Magnetic moments of Hf2V3In4 (P63/mcm)

The starting structure is that of Hf5Sn4 (P63/mcm), with the Hf on one of its sites replaced by V, and Sn replaced by In.

VASP relaxed the atoms and the lattice in PBE, with PBE PAW potentials (V_pv, In_d, Hf_pv), a 520 eV cutoff, Gaussian smearing of 0.1 eV and 4×4×5 k-points along the computed cell's own vectors. The spins are collinear and spin–orbit coupling is left out, so no moment has an orbital part. An atom's moment is the part within a sphere round it, so the atoms' moments needn't add up to the cell's. In a test, such moments on V to Ni lay typically 0.2 to 0.4 μB from measured ordered moments. In a test, a search of spin orders like the one below ended with antiparallel spins for three in four known antiferromagnets, and with parallel ones for seven in eight ferromagnets.

Computing times, on virtual CPUs of a shared Intel Xeon server
Method | k-points | Work | Runs | Total CPU time
PBE (VASP) | 4×4×5 | 1 cell of 18 atoms, relaxed | 8 | 4.4 h
A total includes any relaxation, mostly from another method's geometry, and further runs for band edges, spin states, other properties or references, whose cells and meshes can differ.

The PBE formation energy is against the pure elements, each relaxed by the same method, and has no fitted corrections. In a test on known compounds, such values lay typically 0.05 eV per atom from measured enthalpies, and over 0.18 in one case of ten.

The crystal is hexagonal (P63/mcm). Its 18-atom cell in JSON:
{"lattice_angstrom": [[8.3887, 0.0, 0.0], [-4.1943, 7.2648, 0.0], [0.0, 0.0, 5.8567]], "species": ["V", "V", "V", "V", "V", "V", "In", "In", "In", "In", "In", "In", "In", "In", "Hf", "Hf", "Hf", "Hf"], "fractional": [[0.3128, 0.0, 0.25], [0.3128, 0.3128, 0.75], [0.0, 0.6872, 0.75], [0.0, 0.3128, 0.25], [0.6872, 0.6872, 0.25], [0.6872, 0.0, 0.75], [0.0, 0.0, 0.0], [0.0, 0.0, 0.5], [0.6441, 0.0, 0.25], [0.6441, 0.6441, 0.75], [0.0, 0.3559, 0.75], [0.0, 0.6441, 0.25], [0.3559, 0.3559, 0.25], [0.3559, 0.0, 0.75], [0.3333, 0.6667, 0.0], [0.6667, 0.3333, 0.5], [0.6667, 0.3333, 0.0], [0.3333, 0.6667, 0.5]]}

Spin moments in μB, in the same order of atoms:
PBE: 2.07 −2.07 −2.07 2.07 2.07 −2.07 0.00 0.00 0.02 −0.02 −0.02 0.02 0.02 −0.02 0.00 0.00 0.00 0.00

Property | Method and value
Net spin moment of the 18-atom cell | PBE gives 0.00 μB
Formation energy | PBE gives 0.130 eV/atom
Volume | PBE gives 19.83 Å³ per atom

In PBE the state given has antiparallel spins that cancel, and no gap or one of under 0.1 eV. Its spins started with sizes of 2.5 μB on V. The crystal was first relaxed from a start with parallel spins, and two other patterns of signs were then tried at that geometry. The lower lay 120 meV per atom of V below the first state, so it was relaxed in its turn and is the one given. The first had parallel spins, with a net moment of 10.07 μB for this cell. An order that wasn't tried may lie lower. The relaxation kept the symmetry of the atoms and their starting spins. Any distortions of under 0.02 Å were then averaged out.

As the formation energy is positive, the crystal is unstable against its elements in this method.